Relaxed structures: InGaSb2

Biaxial strain was applied to InGaSb2 in the (001) plane. Positive strain is tensile. The atoms and the rest of the lattice relaxed, so that the only stress is the imposed one.

InGaSb2 (P-4m2), -2% biaxial strain in the (001) plane, relaxed in PBEsol (VASP):
{"group": "P-4m2", "cell": {"a": 4.374, "c": 6.46}, "sites": [["Ga", "1c", 0.5, 0.5, 0.5], ["In", "1a", 0, 0, 0], ["Sb", "2g", 0, 0.5, 0.7328]]}

InGaSb2 (P-4m2), -1% biaxial strain in the (001) plane, relaxed in PBEsol (VASP):
{"group": "P-4m2", "cell": {"a": 4.418, "c": 6.398}, "sites": [["Ga", "1c", 0.5, 0.5, 0.5], ["In", "1a", 0, 0, 0], ["Sb", "2g", 0, 0.5, 0.7329]]}

InGaSb2 (P-4m2), +1% biaxial strain in the (001) plane, relaxed in PBEsol (VASP):
{"group": "P-4m2", "cell": {"a": 4.508, "c": 6.27}, "sites": [["Ga", "1c", 0.5, 0.5, 0.5], ["In", "1a", 0, 0, 0], ["Sb", "2g", 0, 0.5, 0.7329]]}

InGaSb2 (P-4m2), +2% biaxial strain in the (001) plane, relaxed in PBEsol (VASP):
{"group": "P-4m2", "cell": {"a": 4.552, "c": 6.201}, "sites": [["Ga", "1c", 0.5, 0.5, 0.5], ["In", "1a", 0, 0, 0], ["Sb", "2g", 0, 0.5, 0.733]]}

InGaSb2 (P-4m2), +2% biaxial strain in the (001) plane, other dimensions held, relaxed in PBEsol (VASP):
{"group": "P-4m2", "cell": {"a": 4.552, "c": 6.334}, "sites": [["Ga", "1c", 0.5, 0.5, 0.5], ["In", "1a", 0, 0, 0], ["Sb", "2g", 0, 0.5, 0.7333]]}
